Relaxed structures: Sr3HfTi2O9

In Sr3HfTi2O9 at 2 GPa, every Ti atom was replaced by Nb or Sn. Each began in the structure of Sr3HfTi2O9, and the atoms and the lattice relaxed at 2 GPa within its symmetry.

Sr3HfNb2O9 (Cmmm), at 2 GPa, relaxed in LDA (VASP):
{"group": "Cmmm", "cell": {"a": 5.66, "b": 16.966, "c": 4.0}, "sites": [["Hf", "2d", 0, 0, 0.5], ["Nb", "4j", 0, 0.3315, 0.5], ["O", "2a", 0, 0, 0], ["O", "4f", 0.25, 0.25, 0.5], ["O", "4i", 0, 0.332, 0], ["O", "8q", 0.2476, 0.4152, 0.5], ["Sr", "2b", 0, 0.5, 0], ["Sr", "4i", 0, 0.1665, 0]]}

Sr3HfSn2O9 (Cmmm), at 2 GPa, relaxed in LDA (VASP):
{"group": "Cmmm", "cell": {"a": 5.683, "b": 17.051, "c": 4.037}, "sites": [["Hf", "2d", 0, 0, 0.5], ["O", "2a", 0, 0, 0], ["O", "4f", 0.25, 0.25, 0.5], ["O", "4i", 0, 0.3328, 0], ["O", "8q", 0.249, 0.4165, 0.5], ["Sn", "4j", 0, 0.3334, 0.5], ["Sr", "2b", 0, 0.5, 0], ["Sr", "4i", 0, 0.1683, 0]]}
